Relaxed structures: SrSnO3

In SrSnO3 at 4 GPa, every Sr atom was replaced by Ca or Pb. Each began in the structure of SrSnO3, and the atoms and the lattice relaxed at 4 GPa within its symmetry.

SrSnO3 (Pm-3m), at 4 GPa, relaxed in PBE (GPAW):
{"group": "Pm-3m", "cell": {"a": 4.066}, "sites": [["O", "3d", 0, 0, 0.5], ["Sn", "1a", 0, 0, 0], ["Sr", "1b", 0.5, 0.5, 0.5]]}

SrSnO3 (Pm-3m), at 4 GPa, relaxed in SCAN (VASP):
{"group": "Pm-3m", "cell": {"a": 4.029}, "sites": [["O", "3d", 0, 0, 0.5], ["Sn", "1a", 0, 0, 0], ["Sr", "1b", 0.5, 0.5, 0.5]]}

SrSnO3 (Pm-3m), at 4 GPa, relaxed in vdW-DF (SIESTA):
{"group": "Pm-3m", "cell": {"a": 4.14}, "sites": [["O", "3d", 0, 0, 0.5], ["Sn", "1a", 0, 0, 0], ["Sr", "1b", 0.5, 0.5, 0.5]]}

CaSnO3 (Pm-3m), at 4 GPa, relaxed in r2SCAN (VASP):
{"group": "Pm-3m", "cell": {"a": 3.994}, "sites": [["Ca", "1b", 0.5, 0.5, 0.5], ["O", "3d", 0, 0, 0.5], ["Sn", "1a", 0, 0, 0]]}

CaSnO3 (Pm-3m), at 4 GPa, relaxed in PBEsol (ABINIT):
{"group": "Pm-3m", "cell": {"a": 3.995}, "sites": [["Ca", "1b", 0.5, 0.5, 0.5], ["O", "3d", 0, 0, 0.5], ["Sn", "1a", 0, 0, 0]]}

CaSnO3 (Pm-3m), at 4 GPa, relaxed in PBE (GPAW):
{"group": "Pm-3m", "cell": {"a": 4.023}, "sites": [["Ca", "1b", 0.5, 0.5, 0.5], ["O", "3d", 0, 0, 0.5], ["Sn", "1a", 0, 0, 0]]}

CaSnO3 (Pm-3m), at 4 GPa, relaxed in SCAN (VASP):
{"group": "Pm-3m", "cell": {"a": 3.986}, "sites": [["Ca", "1b", 0.5, 0.5, 0.5], ["O", "3d", 0, 0, 0.5], ["Sn", "1a", 0, 0, 0]]}

CaSnO3 (Pm-3m), at 4 GPa, relaxed in vdW-DF (SIESTA):
{"group": "Pm-3m", "cell": {"a": 4.092}, "sites": [["Ca", "1b", 0.5, 0.5, 0.5], ["O", "3d", 0, 0, 0.5], ["Sn", "1a", 0, 0, 0]]}

PbSnO3 (Pm-3m), at 4 GPa, relaxed in r2SCAN (VASP):
{"group": "Pm-3m", "cell": {"a": 4.051}, "sites": [["O", "3d", 0, 0, 0.5], ["Pb", "1b", 0.5, 0.5, 0.5], ["Sn", "1a", 0, 0, 0]]}

PbSnO3 (Pm-3m), at 4 GPa, relaxed in PBEsol (ABINIT):
{"group": "Pm-3m", "cell": {"a": 4.048}, "sites": [["O", "3d", 0, 0, 0.5], ["Pb", "1b", 0.5, 0.5, 0.5], ["Sn", "1a", 0, 0, 0]]}

PbSnO3 (Pm-3m), at 4 GPa, relaxed in PBE (GPAW):
{"group": "Pm-3m", "cell": {"a": 4.081}, "sites": [["O", "3d", 0, 0, 0.5], ["Pb", "1b", 0.5, 0.5, 0.5], ["Sn", "1a", 0, 0, 0]]}

PbSnO3 (Pm-3m), at 4 GPa, relaxed in SCAN (VASP):
{"group": "Pm-3m", "cell": {"a": 4.044}, "sites": [["O", "3d", 0, 0, 0.5], ["Pb", "1b", 0.5, 0.5, 0.5], ["Sn", "1a", 0, 0, 0]]}

PbSnO3 (Pm-3m), at 4 GPa, relaxed in vdW-DF (SIESTA):
{"group": "Pm-3m", "cell": {"a": 4.168}, "sites": [["O", "3d", 0, 0, 0.5], ["Pb", "1b", 0.5, 0.5, 0.5], ["Sn", "1a", 0, 0, 0]]}
